Relaxed structures: BaSr2Hg4

In BaSr2Hg4, every Sr atom was replaced by Ca, Y or La. Each began in the structure of BaSr2Hg4, and the atoms and the lattice relaxed within its symmetry.

BaCa2Hg4 (Immm), relaxed in PBEsol:
{"group": "Immm", "cell": {"a": 3.885, "b": 4.965, "c": 20.623}, "sites": [["Ba", "2a", 0, 0, 0], ["Ca", "4j", 0, 0.5, 0.1914], ["Hg", "4i", 0, 0, 0.4288], ["Hg", "4j", 0, 0.5, 0.3464]]}

BaCa2Hg4 (Immm), relaxed in HSE06:
{"group": "Immm", "cell": {"a": 4.137, "b": 4.962, "c": 20.97}, "sites": [["Ba", "2a", 0, 0, 0], ["Ca", "4j", 0, 0.5, 0.1907], ["Hg", "4i", 0, 0, 0.4287], ["Hg", "4j", 0, 0.5, 0.3463]]}

BaY2Hg4 (Immm), relaxed in PBEsol:
{"group": "Immm", "cell": {"a": 3.712, "b": 4.924, "c": 20.564}, "sites": [["Ba", "2a", 0, 0, 0], ["Hg", "4i", 0, 0, 0.4274], ["Hg", "4j", 0, 0.5, 0.3409], ["Y", "4j", 0, 0.5, 0.1929]]}

BaY2Hg4 (Immm), relaxed in HSE06:
{"group": "Immm", "cell": {"a": 3.814, "b": 4.993, "c": 20.813}, "sites": [["Ba", "2a", 0, 0, 0], ["Hg", "4i", 0, 0, 0.4269], ["Hg", "4j", 0, 0.5, 0.3405], ["Y", "4j", 0, 0.5, 0.1926]]}

BaLa2Hg4 (Immm), relaxed in PBEsol:
{"group": "Immm", "cell": {"a": 3.78, "b": 5.047, "c": 21.281}, "sites": [["Ba", "2a", 0, 0, 0], ["Hg", "4i", 0, 0, 0.4309], ["Hg", "4j", 0, 0.5, 0.3495], ["La", "4j", 0, 0.5, 0.1914]]}

BaLa2Hg4 (Immm), relaxed in HSE06:
{"group": "Immm", "cell": {"a": 3.997, "b": 5.107, "c": 21.402}, "sites": [["Ba", "2a", 0, 0, 0], ["Hg", "4i", 0, 0, 0.4307], ["Hg", "4j", 0, 0.5, 0.3469], ["La", "4j", 0, 0.5, 0.1899]]}

BaLa2Hg4 (Immm), held on the lattice of BaSr2Hg4, relaxed in r2SCAN:
{"group": "Immm", "cell": {"a": 4.314, "b": 5.032, "c": 21.316}, "sites": [["Ba", "2a", 0, 0, 0], ["Hg", "4i", 0, 0, 0.4299], ["Hg", "4j", 0, 0.5, 0.3422], ["La", "4j", 0, 0.5, 0.1873]]}

BaLa2Hg4 (Immm), held on the lattice of BaSr2Hg4, relaxed in PBEsol:
{"group": "Immm", "cell": {"a": 4.211, "b": 4.98, "c": 21.098}, "sites": [["Ba", "2a", 0, 0, 0], ["Hg", "4i", 0, 0, 0.4299], ["Hg", "4j", 0, 0.5, 0.3446], ["La", "4j", 0, 0.5, 0.1889]]}

BaLa2Hg4 (Immm), held on the lattice of BaSr2Hg4, relaxed in HSE06:
{"group": "Immm", "cell": {"a": 4.348, "b": 5.071, "c": 21.539}, "sites": [["Ba", "2a", 0, 0, 0], ["Hg", "4i", 0, 0, 0.4292], ["Hg", "4j", 0, 0.5, 0.3427], ["La", "4j", 0, 0.5, 0.1886]]}
